Relaxed structures: Hf2Si

A uniaxial stress strained Hf2Si along [100]. Positive strain is tensile. The atoms and the rest of the lattice relaxed, so that the only stress is the imposed one.

Hf2Si (I4/mcm), relaxed in OFR2 (VASP):
{"group": "I4/mcm", "cell": {"a": 6.514, "c": 5.148}, "sites": [["Hf", "8h", 0.1568, 0.3432, 0.5], ["Si", "4a", 0, 0, 0.25]]}

Hf2Si (I4/mcm), -3% uniaxial strain along [100], relaxed in r2SCAN (VASP):
{"group": "Ibam", "cell": {"a": 6.351, "b": 6.599, "c": 5.205}, "sites": [["Hf", "8j", 0.1549, 0.3413, 0], ["Si", "4a", 0, 0, 0.25]]}

Hf2Si (I4/mcm), -3% uniaxial strain along [100], relaxed in PBEsol (VASP):
{"group": "Ibam", "cell": {"a": 6.309, "b": 6.56, "c": 5.184}, "sites": [["Hf", "8j", 0.155, 0.341, 0], ["Si", "4a", 0, 0, 0.25]]}

Hf2Si (I4/mcm), -3% uniaxial strain along [100], relaxed in OFR2 (VASP):
{"group": "Ibam", "cell": {"a": 6.319, "b": 6.568, "c": 5.185}, "sites": [["Hf", "8j", 0.155, 0.3411, 0], ["Si", "4a", 0, 0, 0.25]]}

Hf2Si (I4/mcm), -1.5% uniaxial strain along [100], relaxed in r2SCAN (VASP):
{"group": "Ibam", "cell": {"a": 6.449, "b": 6.572, "c": 5.186}, "sites": [["Hf", "8j", 0.1558, 0.3424, 0], ["Si", "4a", 0, 0, 0.25]]}

Hf2Si (I4/mcm), -1.5% uniaxial strain along [100], relaxed in PBEsol (VASP):
{"group": "Ibam", "cell": {"a": 6.407, "b": 6.531, "c": 5.165}, "sites": [["Hf", "8j", 0.156, 0.3421, 0], ["Si", "4a", 0, 0, 0.25]]}

Hf2Si (I4/mcm), -1.5% uniaxial strain along [100], relaxed in OFR2 (VASP):
{"group": "Ibam", "cell": {"a": 6.416, "b": 6.54, "c": 5.166}, "sites": [["Hf", "8j", 0.1559, 0.3422, 0], ["Si", "4a", 0, 0, 0.25]]}

Hf2Si (I4/mcm), +1.5% uniaxial strain along [100], relaxed in r2SCAN (VASP):
{"group": "Ibam", "cell": {"a": 6.525, "b": 6.646, "c": 5.149}, "sites": [["Hf", "8j", 0.1557, 0.3427, 0.5], ["Si", "4a", 0, 0, 0.25]]}

Hf2Si (I4/mcm), +1.5% uniaxial strain along [100], relaxed in PBEsol (VASP):
{"group": "Ibam", "cell": {"a": 6.479, "b": 6.602, "c": 5.129}, "sites": [["Hf", "8j", 0.1559, 0.3424, 0.5], ["Si", "4a", 0, 0, 0.25]]}

Hf2Si (I4/mcm), +1.5% uniaxial strain along [100], relaxed in OFR2 (VASP):
{"group": "Ibam", "cell": {"a": 6.489, "b": 6.612, "c": 5.13}, "sites": [["Hf", "8j", 0.1558, 0.3425, 0.5], ["Si", "4a", 0, 0, 0.25]]}

Hf2Si (I4/mcm), +3% uniaxial strain along [100], relaxed in r2SCAN (VASP):
{"group": "Ibam", "cell": {"a": 6.503, "b": 6.744, "c": 5.132}, "sites": [["Hf", "8j", 0.1547, 0.3421, 0.5], ["Si", "4a", 0, 0, 0.25]]}

Hf2Si (I4/mcm), +3% uniaxial strain along [100], relaxed in PBEsol (VASP):
{"group": "Ibam", "cell": {"a": 6.455, "b": 6.699, "c": 5.111}, "sites": [["Hf", "8j", 0.1549, 0.3417, 0.5], ["Si", "4a", 0, 0, 0.25]]}

Hf2Si (I4/mcm), +3% uniaxial strain along [100], relaxed in OFR2 (VASP):
{"group": "Ibam", "cell": {"a": 6.466, "b": 6.709, "c": 5.112}, "sites": [["Hf", "8j", 0.1548, 0.3419, 0.5], ["Si", "4a", 0, 0, 0.25]]}

Hf2Si (I4/mcm), +3% uniaxial strain along [100], other dimensions held, relaxed in r2SCAN (VASP):
{"group": "Ibam", "cell": {"a": 6.548, "b": 6.744, "c": 5.168}, "sites": [["Hf", "8j", 0.1552, 0.3423, 0.5], ["Si", "4a", 0, 0, 0.25]]}

Hf2Si (I4/mcm), +3% uniaxial strain along [100], other dimensions held, relaxed in PBEsol (VASP):
{"group": "Ibam", "cell": {"a": 6.504, "b": 6.699, "c": 5.147}, "sites": [["Hf", "8j", 0.1553, 0.342, 0.5], ["Si", "4a", 0, 0, 0.25]]}

Hf2Si (I4/mcm), +3% uniaxial strain along [100], other dimensions held, relaxed in OFR2 (VASP):
{"group": "Ibam", "cell": {"a": 6.514, "b": 6.709, "c": 5.147}, "sites": [["Hf", "8j", 0.1552, 0.3421, 0.5], ["Si", "4a", 0, 0, 0.25]]}
